Relaxed structures: V4AlC2P

In V4AlC2P, every Al atom was replaced by Si, Zn or Ga. Each began in the structure of V4AlC2P, and the atoms and the lattice relaxed within its symmetry.

V4AlC2P (P-6m2), relaxed in optB88-vdW (VASP):
{"group": "P-6m2", "cell": {"a": 2.992, "c": 11.985}, "sites": [["Al", "1a", 0, 0, 0], ["C", "2i", "2/3", "1/3", 0.2649], ["P", "1d", "1/3", "2/3", 0.5], ["V", "2g", 0, 0, 0.3605], ["V", "2h", "1/3", "2/3", 0.1774]]}

V4AlC2P (P-6m2), relaxed in OFR2 (VASP):
{"group": "P-6m2", "cell": {"a": 2.971, "c": 11.935}, "sites": [["Al", "1a", 0, 0, 0], ["C", "2i", "2/3", "1/3", 0.2655], ["P", "1d", "1/3", "2/3", 0.5], ["V", "2g", 0, 0, 0.3614], ["V", "2h", "1/3", "2/3", 0.1775]]}

V4AlC2P (P-6m2), relaxed in r2SCAN+D3(BJ)-ATM (our DFT code):
{"group": "P-6m2", "cell": {"a": 2.965, "c": 11.927}, "sites": [["Al", "1a", 0, 0, 0], ["C", "2i", "2/3", "1/3", 0.2655], ["P", "1d", "1/3", "2/3", 0.5], ["V", "2g", 0, 0, 0.3617], ["V", "2h", "1/3", "2/3", 0.1779]]}

V4SiC2P (P-6m2), relaxed in PBEsol (our DFT code):
{"group": "P-6m2", "cell": {"a": 2.976, "c": 11.39}, "sites": [["C", "2i", "2/3", "1/3", 0.257], ["P", "1d", "1/3", "2/3", 0.5], ["Si", "1a", 0, 0, 0], ["V", "2g", 0, 0, 0.3543], ["V", "2h", "1/3", "2/3", 0.1641]]}

V4SiC2P (P-6m2), relaxed in r2SCAN+D3(BJ)-ATM (our DFT code):
{"group": "P-6m2", "cell": {"a": 3.002, "c": 11.298}, "sites": [["C", "2i", "2/3", "1/3", 0.2562], ["P", "1d", "1/3", "2/3", 0.5], ["Si", "1a", 0, 0, 0], ["V", "2g", 0, 0, 0.3545], ["V", "2h", "1/3", "2/3", 0.1623]]}

V4SiC2P (P-6m2), relaxed in HSE06 (our DFT code):
{"group": "P-6m2", "cell": {"a": 2.992, "c": 11.191}, "sites": [["C", "2i", "2/3", "1/3", 0.2555], ["P", "1d", "1/3", "2/3", 0.5], ["Si", "1a", 0, 0, 0], ["V", "2g", 0, 0, 0.3541], ["V", "2h", "1/3", "2/3", 0.1616]]}

V4ZnC2P (P-6m2), relaxed in PBEsol (our DFT code):
{"group": "P-6m2", "cell": {"a": 2.969, "c": 11.771}, "sites": [["C", "2i", "2/3", "1/3", 0.2637], ["P", "1d", "1/3", "2/3", 0.5], ["V", "2g", 0, 0, 0.3603], ["V", "2h", "1/3", "2/3", 0.1786], ["Zn", "1a", 0, 0, 0]]}

V4ZnC2P (P-6m2), relaxed in r2SCAN+D3(BJ)-ATM (our DFT code):
{"group": "P-6m2", "cell": {"a": 2.985, "c": 11.766}, "sites": [["C", "2i", "2/3", "1/3", 0.2635], ["P", "1d", "1/3", "2/3", 0.5], ["V", "2g", 0, 0, 0.3611], ["V", "2h", "1/3", "2/3", 0.1787], ["Zn", "1a", 0, 0, 0]]}

V4ZnC2P (P-6m2), relaxed in HSE06 (our DFT code):
{"group": "P-6m2", "cell": {"a": 2.975, "c": 11.779}, "sites": [["C", "2i", "2/3", "1/3", 0.2653], ["P", "1d", "1/3", "2/3", 0.5], ["V", "2g", 0, 0, 0.3622], ["V", "2h", "1/3", "2/3", 0.1823], ["Zn", "1a", 0, 0, 0]]}

V4GaC2P (P-6m2), relaxed in PBEsol (our DFT code):
{"group": "P-6m2", "cell": {"a": 2.963, "c": 11.778}, "sites": [["C", "2i", "2/3", "1/3", 0.2633], ["Ga", "1a", 0, 0, 0], ["P", "1d", "1/3", "2/3", 0.5], ["V", "2g", 0, 0, 0.3593], ["V", "2h", "1/3", "2/3", 0.1755]]}

V4GaC2P (P-6m2), relaxed in optB88-vdW (VASP):
{"group": "P-6m2", "cell": {"a": 3.01, "c": 11.816}, "sites": [["C", "2i", "2/3", "1/3", 0.2628], ["Ga", "1a", 0, 0, 0], ["P", "1d", "1/3", "2/3", 0.5], ["V", "2g", 0, 0, 0.3591], ["V", "2h", "1/3", "2/3", 0.1752]]}

V4GaC2P (P-6m2), relaxed in OFR2 (VASP):
{"group": "P-6m2", "cell": {"a": 2.989, "c": 11.737}, "sites": [["C", "2i", "2/3", "1/3", 0.2627], ["Ga", "1a", 0, 0, 0], ["P", "1d", "1/3", "2/3", 0.5], ["V", "2g", 0, 0, 0.3595], ["V", "2h", "1/3", "2/3", 0.1744]]}

V4GaC2P (P-6m2), relaxed in r2SCAN+D3(BJ)-ATM (our DFT code):
{"group": "P-6m2", "cell": {"a": 2.982, "c": 11.748}, "sites": [["C", "2i", "2/3", "1/3", 0.2631], ["Ga", "1a", 0, 0, 0], ["P", "1d", "1/3", "2/3", 0.5], ["V", "2g", 0, 0, 0.3601], ["V", "2h", "1/3", "2/3", 0.1753]]}

V4GaC2P (P-6m2), relaxed in HSE06 (our DFT code):
{"group": "P-6m2", "cell": {"a": 2.97, "c": 11.699}, "sites": [["C", "2i", "2/3", "1/3", 0.2636], ["Ga", "1a", 0, 0, 0], ["P", "1d", "1/3", "2/3", 0.5], ["V", "2g", 0, 0, 0.3606], ["V", "2h", "1/3", "2/3", 0.1767]]}

V4ZnC2P (P-6m2), held on the lattice of V4AlC2P, relaxed in r2SCAN (our DFT code):
{"group": "P-6m2", "cell": {"a": 2.975, "c": 11.96}, "sites": [["C", "2i", "2/3", "1/3", 0.2645], ["P", "1d", "1/3", "2/3", 0.5], ["V", "2g", 0, 0, 0.3613], ["V", "2h", "1/3", "2/3", 0.18], ["Zn", "1a", 0, 0, 0]]}

V4ZnC2P (P-6m2), held on the lattice of V4AlC2P, relaxed in PBEsol (our DFT code):
{"group": "P-6m2", "cell": {"a": 2.95, "c": 11.945}, "sites": [["C", "2i", "2/3", "1/3", 0.2643], ["P", "1d", "1/3", "2/3", 0.5], ["V", "2g", 0, 0, 0.3603], ["V", "2h", "1/3", "2/3", 0.1793], ["Zn", "1a", 0, 0, 0]]}

V4ZnC2P (P-6m2), held on the lattice of V4AlC2P, relaxed in r2SCAN+D3(BJ)-ATM (our DFT code):
{"group": "P-6m2", "cell": {"a": 2.965, "c": 11.927}, "sites": [["C", "2i", "2/3", "1/3", 0.2642], ["P", "1d", "1/3", "2/3", 0.5], ["V", "2g", 0, 0, 0.3612], ["V", "2h", "1/3", "2/3", 0.1793], ["Zn", "1a", 0, 0, 0]]}

V4ZnC2P (P-6m2), held on the lattice of V4AlC2P, relaxed in HSE06 (our DFT code):
{"group": "P-6m2", "cell": {"a": 2.958, "c": 11.819}, "sites": [["C", "2i", "2/3", "1/3", 0.2652], ["P", "1d", "1/3", "2/3", 0.5], ["V", "2g", 0, 0, 0.3621], ["V", "2h", "1/3", "2/3", 0.1819], ["Zn", "1a", 0, 0, 0]]}
